Relaxed structures: Pt2Au3

Films of Pt2Au3 with (10-11) faces were cut to different thicknesses. Each has the bulk's composition, and bare surfaces. Indices refer to the conventional cell of the ordered crystal (R-3m). On the cubic axes of the simpler crystal in which Pt and Au aren't told apart, (10-11) is of the type {733}. The in-plane lattice was held at the bulk's, and all atoms relaxed.

Pt2Au3 (R-3m), relaxed in r2SCAN:
{"group": "R-3m", "cell": {"a": 2.847, "c": 35.278}, "sites": [["Au", "3a", 0, 0, 0], ["Au", "6c", 0, 0, 0.2008], ["Pt", "6c", 0, 0, 0.3995]]}

The (10-11) surface of Pt2Au3 (R-3m), 4.9 Å film, relaxed in r2SCAN:
10
Lattice="11.8736 -0.0005 0 -0.3413 2.8268 0 0 0 17.3905" pbc="T T F"
Au 11.244 1.358 7.078
Au 6.65 2.237 7.232
Pt 1.773 0.214 7.287
Au 4.497 0.543 7.261
Pt 9.066 2.529 8.24
Pt 2.807 1.773 9.151
Au 7.718 0.932 10.13
Pt 10.441 1.261 10.103
Au 5.223 2.065 10.159
Au 0.97 0.117 10.312

The (10-11) surface of Pt2Au3 (R-3m), 4.9 Å film, relaxed in PBEsol:
10
Lattice="11.7653 -0.0032 0 -0.3388 2.8062 0 0 0 17.3905" pbc="T T F"
Au 11.155 1.347 7.087
Pt 1.77 0.214 7.258
Au 4.456 0.538 7.306
Au 6.591 2.219 7.33
Pt 9.017 2.512 8.236
Pt 2.747 1.755 9.155
Au 7.647 0.923 10.084
Pt 10.333 1.248 10.132
Au 5.173 2.048 10.06
Au 0.948 0.114 10.304

The (10-11) surface of Pt2Au3 (R-3m), 7.3 Å film, relaxed in r2SCAN:
15
Lattice="11.8736 -0.0005 0 -0.3413 2.8268 0 0 0 19.831" pbc="T T F"
Au 6.467 2.215 6.635
Au 11.299 1.364 7.191
Pt 1.857 0.224 7.605
Au 4.53 0.547 7.862
Pt 8.925 2.511 7.856
Au 7.067 0.853 9.128
Pt 2.609 1.749 9.698
Au 0.341 0.041 9.915
Pt 9.606 1.16 10.133
Au 5.148 2.055 10.703
Pt 3.29 0.397 11.975
Au 7.685 2.362 11.968
Pt 10.358 2.684 12.226
Au 0.916 1.545 12.64
Au 5.747 0.694 13.196

The (10-11) surface of Pt2Au3 (R-3m), 7.3 Å film, relaxed in PBEsol:
15
Lattice="11.7653 -0.0032 0 -0.3388 2.8062 0 0 0 19.831" pbc="T T F"
Au 6.385 2.194 6.681
Au 11.205 1.353 7.271
Pt 1.86 0.225 7.612
Pt 8.833 2.49 7.838
Au 4.498 0.543 7.945
Au 7.016 0.847 9.146
Pt 2.566 1.733 9.723
Au 0.338 0.041 9.915
Pt 9.537 1.151 10.108
Au 5.087 2.038 10.685
Au 7.605 2.342 11.886
Pt 3.27 0.395 11.993
Pt 10.243 2.66 12.219
Au 0.897 1.532 12.56
Au 5.717 0.69 13.15

The (10-11) surface of Pt2Au3 (R-3m), 9.8 Å film, relaxed in r2SCAN:
20
Lattice="11.8736 -0.0005 0 -0.3413 2.8268 0 0 0 22.2714" pbc="T T F"
Au 6.945 2.272 6.917
Pt 2.139 0.258 6.964
Au 11.539 1.393 7.261
Au 4.772 0.576 7.668
Pt 9.333 2.561 8.411
Pt 2.466 1.732 9.149
Au 7.287 0.88 9.361
Au 0.302 0.036 9.861
Au 4.9 2.025 10.387
Pt 9.746 1.177 10.809
Pt 2.81 0.339 11.462
Au 7.315 2.317 11.884
Au 0.38 1.48 12.411
Au 5.269 0.636 12.911
Pt 9.748 2.611 13.122
Pt 2.882 1.782 13.86
Au 7.784 0.94 14.604
Au 1.017 0.123 15.011
Pt 10.417 1.258 15.308
Au 5.27 2.07 15.355

The (10-11) surface of Pt2Au3 (R-3m), 9.8 Å film, relaxed in PBEsol:
20
Lattice="11.7653 -0.0032 0 -0.3388 2.8062 0 0 0 22.2714" pbc="T T F"
Pt 2.148 0.259 6.954
Au 6.892 2.256 6.967
Au 11.473 1.385 7.323
Au 4.749 0.573 7.739
Pt 9.264 2.542 8.431
Pt 2.45 1.719 9.14
Au 7.233 0.873 9.387
Au 0.316 0.038 9.874
Au 4.851 2.009 10.393
Pt 9.666 1.167 10.813
Pt 2.775 0.335 11.458
Au 7.251 2.299 11.879
Au 0.36 1.467 12.397
Au 5.208 0.629 12.884
Pt 9.652 2.589 13.131
Pt 2.839 1.766 13.841
Au 7.692 0.929 14.532
Au 0.968 0.117 14.948
Pt 10.293 1.243 15.318
Au 5.21 2.053 15.304
